Relaxed structures: TiPtGe2

Films of TiPtGe2 were cut with (010) or (110) faces. Each has the bulk's composition, and bare surfaces. Indices refer to the conventional cell of the ordered crystal (Pmc21). The in-plane lattice was held at the bulk's, and all atoms relaxed.

The (110) surface of TiPtGe2 (Pmc21), 8.9 Å film, relaxed in r2SCAN (VASP):
24
Lattice="5.9771 0 0 0 7.302 0 0 0 20.8697" pbc="T T F"
Ge 4.147 1.842 6.455
Ge 5.072 5.567 6.685
Ti 3.089 4.049 7.252
Pt 3.112 6.912 7.318
Pt 5.836 0.54 7.713
Ge 1.964 1.788 7.808
Ti 5.792 3.345 8.108
Ge 1.143 5.662 8.15
Ge 4.127 4.885 9.525
Ge 4.94 1.37 9.886
Ti 2.801 7.131 9.916
Pt 2.807 2.666 10.018
Pt 5.795 3.567 10.852
Ge 1.951 4.863 10.984
Ti 5.79 6.405 10.953
Ge 1.138 1.348 11.345
Ge 4.131 0.571 12.72
Ti 2.803 2.888 12.761
Ge 4.953 4.445 13.062
Pt 2.847 5.693 13.157
Ti 0.1 2.184 13.618
Pt 0.124 6.623 13.552
Ge 2.083 0.666 14.185
Ge 1.158 4.391 14.415

The (110) surface of TiPtGe2 (Pmc21), 8.9 Å film, relaxed in PBEsol (VASP):
24
Lattice="6.0501 0 0 0 7.2409 0 0 0 20.8697" pbc="T T F"
Ge 4.265 1.667 6.607
Ge 5.16 5.367 6.756
Ti 3.135 3.867 7.279
Pt 3.203 6.709 7.392
Ge 1.966 1.617 7.807
Pt 5.915 0.36 7.929
Ti 5.919 3.197 8.185
Ge 1.204 5.483 8.175
Ge 4.156 4.835 9.484
Ti 2.772 7.079 9.945
Ge 4.916 1.377 9.961
Pt 2.764 2.636 9.971
Pt 5.789 3.545 10.899
Ge 1.891 4.804 10.909
Ti 5.798 6.342 10.924
Ge 1.131 1.346 11.386
Ge 4.229 0.698 12.695
Ti 2.894 2.984 12.685
Pt 2.89 5.821 12.94
Ge 4.991 4.564 13.063
Pt 0.178 6.713 13.478
Ti 0.11 2.314 13.591
Ge 2.135 0.814 14.114
Ge 1.24 4.514 14.263
